Crystal record: Sc4TiVNi6 (C2/m)

Sc4TiVNi6 was built from Sc2TiPd3 (Cmmm) by replacing 50% of the Ti by V in an ordered pattern, then replacing Pd by Ni.

Method
r2SCAN: meta-GGA DFT, gave the structure
PBEsol: plane-wave DFT, relaxed for itself
PET-OMat-S: machine-learned potential, relaxed for itself

Computing times, on virtual CPUs of a shared AMD EPYC server
Method | k-points | One run
r2SCAN | 6×6×5 | 1.7 min on 1 CPU
PBEsol | 6×6×5 | 65 s on 1 CPU
r2SCAN+rVV10 | 6×6×5 | 70 s on 1 CPU
PET-OMat-S | n/a | under 1 s on 1 CPU
One run is the wall time to compute the 12-atom cell from scratch, at fixed geometry with those k-points, plus any analysis of its bands, orbitals and charges, which differs between methods.

The properties listed below are for a state with no moment on Ni. The density of states is a broadened average over interpolated bands, and can be 20% or more from the value at the Fermi level itself.

Structure
Monoclinic, C2/m (No. 12), with a = 8.413 Å, b = 6.128 Å, c = 7.198 Å, β = 107.0°
Sc 4i (0.169, 0, 0.658), 4i (0.338, 0, 0.336)
V 2a (0, 0, 0)
Ti 2b (0, 1/2, 0)
Ni 4e (1/4, 1/4, 0), 8j (0.067, 0.236, 0.266)

Stability
At 0 K, r2SCAN finds no imaginary vibration at the zone centre, though PBEsol finds it unstable against strain.

Properties
Method | Formation energy (eV/atom) | Volume per atom (Å³) | Density of states within 0.4 eV of E_F (states/eV per atom) | Highest phonon at Γ (cm⁻¹)
r2SCAN | −0.381 | 14.79 | 0.74 | 282
PBEsol | −0.391 | 14.47 | 0.87 | 280
PET-OMat-S | −0.384 | 15.01 | n/a | 273

It has no band gap in r2SCAN. The hybrid HSE06 in a DFT program has no result, as its electronic state failed the program's own checks.